Relaxed structures: LuVO4

In LuVO4, one V atom in 4 was replaced by In, Sb or Te. All runs used one cell of 24 atoms, in which the atoms and the lattice relaxed.

LuVO4 (C2/c), relaxed in r2SCAN+D3(BJ)-ATM:
{"group": "C2/c", "cell": {"a": 7.013, "b": 10.959, "c": 4.96, "beta": 134.97}, "sites": [["Lu", "4e", 0, 0.125, 0.25], ["O", "8f", 0.1505, 0.2936, 0.6446], ["O", "8f", 0.2439, 0.0436, 0.8431], ["V", "4e", 0, 0.3752, 0.75]]}

In substituting for V in LuVO4 (C2/c), 1 in 4, spin-polarized, relaxed in HSE06:
24
Lattice="-3.6608 -5.5266 0.0551 -3.6608 5.5266 0.0551 -0.0027 0 -7.1047" pbc="T T T"
O -2.802 2.412 -6.656
O -2.374 -0.434 -6.484
Lu -0.918 1.305 -6.203
In -4.578 1.374 -6.148
O -6.783 -0.434 -5.812
O -2.694 -3.115 -5.695
O -5.199 -2.386 -4.809
O -4.114 0.413 -4.466
V -2.862 4.137 -4.454
Lu -2.799 -1.27 -4.317
O -4.295 3.247 -4.129
O -1.275 0.475 -4.036
O -3.151 -3.242 -3.019
O -6.1 -0.55 -2.997
V -4.577 -4.115 -2.595
Lu -4.577 1.357 -2.595
O -3.054 -0.55 -2.194
O -2.342 2.285 -2.227
O -0.557 0.475 -1.265
O -4.859 3.247 -1.062
Lu -6.355 -1.27 -0.874
V -2.631 -1.39 -0.792
O -5.039 0.413 -0.725
O -3.954 -2.386 -0.382

In substituting for V in LuVO4 (C2/c), 1 in 4, spin-polarized, relaxed in PBEsol:
24
Lattice="-3.5874 -5.4457 0.0325 -3.5874 5.4457 0.0325 -0.0477 0 -7.1391" pbc="T T T"
O -2.812 2.393 -6.642
O -2.41 -0.416 -6.53
Lu -4.526 -4.067 -6.206
In -4.526 1.37 -6.206
O -6.642 -0.416 -5.882
O -2.652 -3.053 -5.803
O -4.913 -2.27 -4.728
O -4.09 0.349 -4.5
V -2.758 4.084 -4.486
Lu -2.745 -1.358 -4.394
O -1.291 0.461 -4.105
O -4.19 3.162 -4.14
O -3.058 -3.202 -3.019
O -6.03 -0.478 -3.022
V -0.915 1.355 -2.669
Lu -4.502 1.339 -2.637
O -2.974 -0.478 -2.251
O -2.358 2.243 -2.286
O -0.539 0.461 -1.233
O -4.814 3.162 -1.133
Lu -6.259 -1.358 -0.879
V -2.659 -1.362 -0.819
O -4.914 0.349 -0.773
O -4.091 -2.27 -0.545

In substituting for V in LuVO4 (C2/c), 1 in 4, spin-polarized, relaxed in r2SCAN:
24
Lattice="-3.6434 -5.4986 0.0658 -3.6434 5.4986 0.0658 0.0184 0 -7.0937" pbc="T T T"
O -2.754 2.422 -6.594
O -2.353 -0.423 -6.462
Lu -0.895 1.309 -6.19
In -4.538 1.408 -6.125
O -6.724 -0.423 -5.787
O -2.679 -3.077 -5.721
O -5.1 -2.369 -4.74
O -4.105 0.392 -4.449
V -2.828 4.119 -4.431
Lu -2.786 -1.285 -4.326
O -4.272 3.214 -4.118
O -1.256 0.457 -4.043
O -3.101 -3.224 -2.997
O -6.073 -0.533 -2.948
V -4.547 -4.101 -2.578
Lu -4.547 1.343 -2.578
O -3.021 -0.533 -2.207
O -2.35 2.274 -2.224
O -0.552 0.457 -1.244
O -4.823 3.214 -1.038
V -2.623 -1.38 -0.79
Lu -6.309 -1.285 -0.829
O -4.99 0.392 -0.706
O -3.995 -2.369 -0.415

In substituting for V in LuVO4 (C2/c), 1 in 4, spin-polarized, relaxed in r2SCAN+D3(BJ)-ATM:
24
Lattice="-3.6311 -5.4857 0.0672 -3.6311 5.4857 0.0672 0.0211 0 -7.0817" pbc="T T T"
O -2.742 2.42 -6.574
O -2.348 -0.419 -6.45
Lu -0.889 1.305 -6.18
In -4.52 1.405 -6.113
O -6.693 -0.419 -5.776
O -2.667 -3.065 -5.718
O -5.069 -2.362 -4.724
O -4.094 0.389 -4.44
V -2.814 4.11 -4.421
Lu -2.779 -1.287 -4.319
O -4.256 3.204 -4.111
O -1.249 0.453 -4.038
O -3.085 -3.216 -2.989
O -6.054 -0.529 -2.937
V -4.531 -4.092 -2.572
Lu -4.531 1.342 -2.572
O -3.008 -0.529 -2.206
O -2.346 2.269 -2.222
O -0.55 0.453 -1.239
O -4.806 3.204 -1.032
V -2.617 -1.376 -0.789
Lu -6.283 -1.287 -0.825
O -4.968 0.389 -0.704
O -3.993 -2.362 -0.419

Sb substituting for V in LuVO4 (C2/c), 1 in 4, relaxed in HSE06:
24
Lattice="-3.5549 -5.5121 0.0292 -3.5549 5.5121 0.0292 -0.0534 0 -7.1066" pbc="T T T"
O -2.93 2.321 -6.614
O -2.415 -0.446 -6.538
Lu -4.49 -4.132 -6.182
Sb -4.49 1.385 -6.182
O -2.496 -3.191 -5.779
O -6.566 -0.446 -5.825
O -4.824 -2.256 -4.756
O -4.057 0.455 -4.617
V -6.24 -1.38 -4.409
Lu -2.705 -1.379 -4.388
O -1.268 0.481 -4.075
O -4.12 3.221 -4.118
O -3.035 -3.256 -2.987
O -5.898 -0.52 -2.983
V -0.909 1.373 -2.658
Lu -4.464 1.38 -2.628
O -3.03 -0.52 -2.274
O -2.337 2.256 -2.299
O -0.55 0.481 -1.24
O -4.807 3.221 -1.139
Lu -6.223 -1.379 -0.868
V -2.687 -1.38 -0.848
O -4.871 0.455 -0.64
O -4.103 -2.256 -0.501

Sb substituting for V in LuVO4 (C2/c), 1 in 4, relaxed in PBEsol:
24
Lattice="-3.5422 -5.4576 0.028 -3.5422 5.4576 0.028 -0.0555 0 -7.0898" pbc="T T T"
O -2.904 2.32 -6.585
O -2.424 -0.421 -6.501
Sb -4.476 1.361 -6.169
Lu -0.934 1.364 -6.197
O -2.506 -3.138 -5.78
O -6.528 -0.421 -5.836
O -4.783 -2.253 -4.737
O -4.054 0.429 -4.582
V -6.213 -1.365 -4.403
Lu -2.689 -1.366 -4.375
O -1.256 0.461 -4.088
O -4.122 3.177 -4.115
O -3.004 -3.21 -2.974
O -5.885 -0.499 -2.959
V -0.906 1.358 -2.652
Lu -4.449 1.371 -2.624
O -3.013 -0.499 -2.289
O -2.351 2.248 -2.301
O -0.557 0.461 -1.216
O -4.775 3.177 -1.132
Lu -2.666 4.091 -0.9
V -2.684 -1.365 -0.844
O -4.844 0.429 -0.665
O -4.114 -2.253 -0.51

Sb substituting for V in LuVO4 (C2/c), 1 in 4, relaxed in r2SCAN:
24
Lattice="-3.5525 -5.485 0.0283 -3.5525 5.485 0.0283 -0.0553 0 -7.108" pbc="T T T"
O -2.922 2.319 -6.605
O -2.421 -0.435 -6.524
Lu -4.489 -4.112 -6.184
Sb -4.489 1.372 -6.184
O -2.503 -3.166 -5.791
O -6.557 -0.435 -5.844
O -4.806 -2.257 -4.751
O -4.064 0.442 -4.608
V -6.235 -1.372 -4.41
Lu -2.701 -1.373 -4.389
O -1.261 0.469 -4.093
O -4.132 3.199 -4.119
O -3.018 -3.23 -2.983
O -5.9 -0.505 -2.969
V -0.909 1.365 -2.658
Lu -4.461 1.375 -2.63
O -3.022 -0.505 -2.291
O -2.352 2.255 -2.305
O -0.556 0.469 -1.223
O -4.791 3.199 -1.141
Lu -6.222 -1.373 -0.871
V -2.687 -1.372 -0.85
O -4.858 0.442 -0.653
O -4.117 -2.257 -0.51

Sb substituting for V in LuVO4 (C2/c), 1 in 4, relaxed in r2SCAN+D3(BJ)-ATM:
24
Lattice="-3.5467 -5.4687 0.0288 -3.5467 5.4687 0.0288 -0.0542 0 -7.0931" pbc="T T T"
O -2.915 2.316 -6.588
O -2.418 -0.431 -6.508
Sb -4.481 1.37 -6.17
Lu -0.934 1.368 -6.199
O -2.5 -3.153 -5.781
O -6.543 -0.431 -5.833
O -4.795 -2.253 -4.737
O -4.059 0.437 -4.596
V -6.224 -1.369 -4.401
Lu -2.695 -1.369 -4.379
O -1.257 0.466 -4.086
O -4.126 3.186 -4.112
O -3.011 -3.218 -2.975
O -5.892 -0.5 -2.961
V -0.907 1.362 -2.653
Lu -4.454 1.371 -2.624
O -3.015 -0.5 -2.287
O -2.35 2.251 -2.302
O -0.557 0.466 -1.219
O -4.781 3.186 -1.135
Lu -2.666 4.1 -0.898
V -2.683 -1.369 -0.847
O -4.848 0.437 -0.651
O -4.113 -2.253 -0.511

Te substituting for V in LuVO4 (C2/c), 1 in 4, spin-polarized, relaxed in HSE06:
24
Lattice="-3.5216 -5.513 -0.0226 -3.5216 5.513 -0.0226 -0.1584 0 -7.2503" pbc="T T T"
O -3.108 2.274 -6.785
O -2.502 -0.451 -6.703
Lu -4.541 -4.11 -6.372
Te -4.541 1.131 -6.372
O -6.579 -0.451 -6.042
O -2.452 -3.239 -5.937
O -4.849 -2.25 -4.967
V -6.264 -1.365 -4.585
O -3.926 0.527 -4.634
Lu -2.726 -1.393 -4.486
O -1.274 0.484 -4.166
O -4.155 3.268 -4.195
O -5.888 -0.518 -3.169
O -3.061 -3.237 -3.097
V -0.94 1.348 -2.725
Lu -4.461 1.438 -2.747
O -2.34 2.276 -2.375
O -3.034 -0.518 -2.326
O -0.605 0.484 -1.283
O -4.767 3.268 -1.3
Lu -2.675 4.12 -0.985
V -2.659 -1.365 -0.91
O -4.997 0.527 -0.86
O -4.074 -2.25 -0.527

Te substituting for V in LuVO4 (C2/c), 1 in 4, spin-polarized, relaxed in PBEsol:
24
Lattice="-3.4997 -5.458 -0.0229 -3.4997 5.458 -0.0229 -0.158 0 -7.2456" pbc="T T T"
O -3.049 2.305 -6.768
O -2.528 -0.408 -6.677
Lu -4.513 -4.064 -6.368
Te -4.513 1.142 -6.368
O -6.497 -0.408 -6.06
O -2.477 -3.153 -5.946
O -4.803 -2.241 -4.946
V -6.22 -1.336 -4.577
O -3.947 0.477 -4.619
Lu -2.708 -1.383 -4.487
O -1.262 0.454 -4.203
O -4.137 3.213 -4.203
O -3.032 -3.208 -3.089
O -5.872 -0.498 -3.123
V -0.934 1.303 -2.723
Lu -4.434 1.411 -2.746
O -2.996 -0.498 -2.368
O -2.336 2.25 -2.38
O -4.731 3.213 -1.289
O -0.606 0.454 -1.243
Lu -2.66 4.075 -0.981
V -2.647 -1.336 -0.915
O -4.921 0.477 -0.872
O -4.064 -2.241 -0.545

Te substituting for V in LuVO4 (C2/c), 1 in 4, spin-polarized, relaxed in r2SCAN:
24
Lattice="-3.5165 -5.4853 -0.023 -3.5165 5.4853 -0.023 -0.159 0 -7.2552" pbc="T T T"
O -3.091 2.281 -6.783
O -2.504 -0.442 -6.69
Lu -4.535 -4.089 -6.377
Te -4.535 1.129 -6.377
O -6.565 -0.442 -6.064
O -2.462 -3.204 -5.949
O -4.83 -2.245 -4.965
V -6.257 -1.353 -4.585
O -3.932 0.514 -4.63
Lu -2.721 -1.387 -4.491
O -1.267 0.468 -4.194
O -4.161 3.24 -4.196
O -3.049 -3.216 -3.092
O -5.89 -0.499 -3.148
V -0.939 1.327 -2.726
Lu -4.455 1.425 -2.749
O -3.021 -0.499 -2.351
O -2.345 2.27 -2.384
O -0.611 0.468 -1.259
O -4.749 3.24 -1.303
Lu -2.673 4.098 -0.985
V -2.653 -1.353 -0.914
O -4.978 0.514 -0.869
O -4.08 -2.245 -0.534

Te substituting for V in LuVO4 (C2/c), 1 in 4, spin-polarized, relaxed in r2SCAN+D3(BJ)-ATM:
24
Lattice="-3.5092 -5.469 -0.0234 -3.5092 5.469 -0.0234 -0.1594 0 -7.244" pbc="T T T"
O -3.085 2.277 -6.771
O -2.501 -0.439 -6.677
Lu -4.526 -4.078 -6.368
Te -4.526 1.125 -6.368
O -6.551 -0.439 -6.058
O -2.458 -3.192 -5.941
O -4.82 -2.24 -4.956
V -6.245 -1.347 -4.578
O -3.925 0.512 -4.624
Lu -2.716 -1.383 -4.485
O -1.262 0.463 -4.191
O -4.154 3.228 -4.19
O -3.042 -3.205 -3.086
O -5.88 -0.494 -3.141
V -0.937 1.321 -2.722
Lu -4.446 1.42 -2.746
O -3.013 -0.494 -2.35
O -2.341 2.264 -2.382
O -0.613 0.463 -1.254
O -4.739 3.228 -1.301
Lu -2.668 4.086 -0.983
V -2.648 -1.347 -0.914
O -4.968 0.512 -0.868
O -4.073 -2.24 -0.535
